SbNiO3 (R-3c)

SbNiO3 was built from BiNiO3 (R3) by replacing Bi by La, then replacing La by Sb.

Method
We optimised the atoms and lattice with plane-wave PBEsol in VASP, keeping the symmetry. For comparison we relaxed it with the machine-learned potential MACE-MPA-0.

Computing times, on virtual CPUs of a shared server
Method | k-points | One run
PBEsol (VASP) | 8×8×8 | 2 min on 4 CPUs
MACE-MPA-0 | n/a | under 1 s on 1 CPU
One run is the wall time to compute the 10-atom cell from scratch, at fixed geometry with those k-points, plus any analysis of its bands, orbitals and charges, which differs between methods.

A machine-learned potential finds that this structure, once disturbed, distorts and gains at least 215 meV per atom. The density of states is a broadened average over interpolated bands, and can be 20% or more from the value at the Fermi level itself. The properties listed below are for a state with no moment on Ni.

Properties
Formation energy (eV/atom): PBEsol gives −0.968
Volume per atom (Å³): PBEsol gives 10.52, MACE-MPA-0 gives 12.07
Bulk modulus (GPa): MACE-MPA-0 gives 145
Density of states at E_F (states/eV per atom): PBEsol gives 0.46

It has no band gap in PBEsol, and the states at the Fermi level are mainly Ni d and O p. Local-orbital revPBE in the program SIESTA disagrees on the formation energy, giving −0.708 eV/atom.

Stability
At 0 K, MACE-MPA-0 finds it unstable, with imaginary vibration at the zone centre (down to 154i cm⁻¹).

Structure
{"space_group": "R-3c (No. 167, hexagonal axes)", "abc_angstrom": [5.393, 5.393, 12.527], "angles": [90, 90, 120], "sites": [["O", "18e", 0, 0.5916, 0.25], ["Ni", "6b", 0, 0, 0], ["Sb", "6a", 0, 0, 0.25]]}